Relaxed structures: Mo3Ag2

Films of Mo3Ag2 with (100) faces were cut to different thicknesses. Each has the bulk's composition, and bare surfaces. Indices refer to the conventional cell of the ordered crystal (C2/m). On the tetragonal axes of the simpler crystal in which Mo and Ag aren't told apart, (100) is of the type {112}. The in-plane lattice was held at the bulk's, and all atoms relaxed.

Mo3Ag2 (C2/m), relaxed in PBEsol:
{"group": "C2/m", "cell": {"a": 13.615, "b": 4.415, "c": 2.61, "beta": 92.75}, "sites": [["Ag", "4i", 0.1001, 0.5, 0.5516], ["Mo", "2a", 0, 0, 0], ["Mo", "4i", 0.1994, 0, 0.1411]]}

The (100) surface of Mo3Ag2 (C2/m), 6.8 Å film, relaxed in r2SCAN:
5
Lattice="4.524 0 0 0 2.6227 0 0 0 18.4224" pbc="T T F"
Mo 2.262 0.334 6.716
Ag 0 1.643 7.728
Mo 2.262 0.328 9.211
Ag 0 1.635 10.694
Mo 2.262 0.322 11.706

The (100) surface of Mo3Ag2 (C2/m), 6.8 Å film, relaxed in PBEsol:
5
Lattice="4.4151 0 0 0 2.6103 0 0 0 18.4224" pbc="T T F"
Mo 2.208 0.328 6.703
Ag 0 1.632 7.739
Mo 2.208 0.326 9.211
Ag 0 1.63 10.683
Mo 2.208 0.325 11.72

The (100) surface of Mo3Ag2 (C2/m), 13.6 Å film, relaxed in r2SCAN:
10
Lattice="4.524 0 0 0 2.6227 0 0 0 25.2223" pbc="T T F"
Mo 2.262 0.598 6.835
Ag 0 1.808 7.699
Mo 2.262 0.122 9.157
Ag 0 1.475 10.524
Mo 2.262 0.113 11.949
Mo 0 0.871 13.274
Ag 2.262 2.131 14.698
Mo 0 0.861 16.065
Ag 2.262 1.798 17.524
Mo 0 0.386 18.387

The (100) surface of Mo3Ag2 (C2/m), 13.6 Å film, relaxed in PBEsol:
10
Lattice="4.4151 0 0 0 2.6103 0 0 0 25.2223" pbc="T T F"
Mo 2.208 0.45 6.797
Ag 0 1.653 7.707
Mo 2.208 0.014 9.145
Ag 0 1.374 10.522
Mo 2.208 0.068 11.941
Mo 0 0.91 13.281
Ag 2.208 2.214 14.7
Mo 0 0.964 16.077
Ag 2.208 1.936 17.515
Mo 0 0.528 18.425

The (100) surface of Mo3Ag2 (C2/m), 20.4 Å film, relaxed in r2SCAN:
15
Lattice="4.524 0 0 0 2.6227 0 0 0 32.0222" pbc="T T F"
Mo 2.262 0.632 6.855
Ag 0 1.844 7.711
Mo 2.262 0.137 9.182
Ag 0 1.581 10.546
Mo 2.262 0.311 11.956
Mo 0 1.065 13.309
Ag 2.262 2.103 14.66
Mo 0 0.656 16.011
Ag 2.262 1.831 17.362
Mo 0 0.246 18.713
Mo 2.262 1 20.066
Ag 0 2.353 21.476
Mo 2.262 1.174 22.84
Ag 0 2.089 24.312
Mo 2.262 0.679 25.167

The (100) surface of Mo3Ag2 (C2/m), 20.4 Å film, relaxed in PBEsol:
15
Lattice="4.4151 0 0 0 2.6103 0 0 0 32.0222" pbc="T T F"
Mo 2.208 0.308 6.792
Ag 0 1.51 7.697
Mo 2.208 2.463 9.149
Ag 0 1.283 10.519
Mo 2.208 0.049 11.921
Mo 0 0.892 13.293
Ag 2.208 2.033 14.656
Mo 0 0.652 16.011
Ag 2.208 1.882 17.367
Mo 0 0.413 18.729
Mo 2.208 1.256 20.101
Ag 0 0.021 21.503
Mo 2.208 1.452 22.873
Ag 0 2.405 24.325
Mo 2.208 0.997 25.23
